Relaxed structures: Pd2Ga2Al

The outermost plane of Ga on both faces of a (10-10) film of Pd2Ga2Al was replaced by Zn, Sn or Tl. The film has 15 atoms in its cell. They relaxed, at the in-plane lattice that an earlier step gave it.

A (10-10) film of Pd2Ga2Al, about 11 Å thick (on the ordered crystal's own axes), relaxed in PBEsol:
15
Lattice="4.2213 0 0 0 5.1432 0 0 0 22.7464" pbc="T T F"
Ga 0 3.309 6.519
Pd 0 0.801 6.583
Al 2.111 0.185 7.667
Ga 0 1.87 8.966
Pd 0 4.393 8.951
Ga 2.111 3.313 10.114
Pd 2.111 0.786 10.171
Al 0 0 11.373
Ga 2.111 1.83 12.632
Pd 2.111 4.357 12.575
Pd 0 0.75 13.795
Ga 0 3.273 13.78
Al 2.111 4.958 15.08
Ga 0 1.834 16.227
Pd 0 4.342 16.163

A (10-10) film of Pd2Ga2Al, about 11 Å thick (on the ordered crystal's own axes), with Zn for the outermost Ga, relaxed in PBEsol:
15
Lattice="4.2213 0 0 0 5.1432 0 0 0 22.7075" pbc="T T F"
Pd 0 0.803 6.587
Zn 0 3.318 6.607
Al 2.111 0.145 7.628
Ga 0 1.845 8.95
Pd 0 4.363 8.959
Pd 2.111 0.772 10.129
Ga 2.111 3.298 10.135
Al 0 0 11.354
Ga 2.111 1.845 12.572
Pd 2.111 4.371 12.578
Pd 0 0.78 13.748
Ga 0 3.298 13.758
Al 2.111 4.999 15.079
Zn 0 1.825 16.1
Pd 0 4.34 16.121

A (10-10) film of Pd2Ga2Al, about 11 Å thick (on the ordered crystal's own axes), with Sn for the outermost Ga, relaxed in PBEsol:
15
Lattice="4.2213 0 0 0 5.1432 0 0 0 22.7075" pbc="T T F"
Sn 0 3.286 6.261
Pd 0 0.743 6.563
Al 2.111 0.02 7.648
Ga 0 1.828 8.917
Pd 0 4.332 8.954
Pd 2.111 0.75 10.121
Ga 2.111 3.277 10.13
Al 0 0 11.354
Ga 2.111 1.866 12.578
Pd 2.111 4.394 12.587
Pd 0 0.811 13.753
Ga 0 3.315 13.79
Al 2.111 5.123 15.06
Pd 0 4.4 16.145
Sn 0 1.857 16.446

A (10-10) film of Pd2Ga2Al, about 11 Å thick (on the ordered crystal's own axes), with Tl for the outermost Ga, relaxed in PBEsol:
15
Lattice="4.2213 0 0 0 5.1432 0 0 0 22.7075" pbc="T T F"
Tl 0 3.279 5.866
Pd 0 0.731 6.564
Al 2.111 0.124 7.677
Ga 0 1.865 8.892
Pd 0 4.369 8.948
Ga 2.111 3.295 10.091
Pd 2.111 0.775 10.153
Al 0 0 11.354
Ga 2.111 1.849 12.617
Pd 2.111 4.368 12.555
Pd 0 0.774 13.76
Ga 0 3.278 13.815
Al 2.111 5.019 15.031
Pd 0 4.412 16.143
Tl 0 1.864 16.842
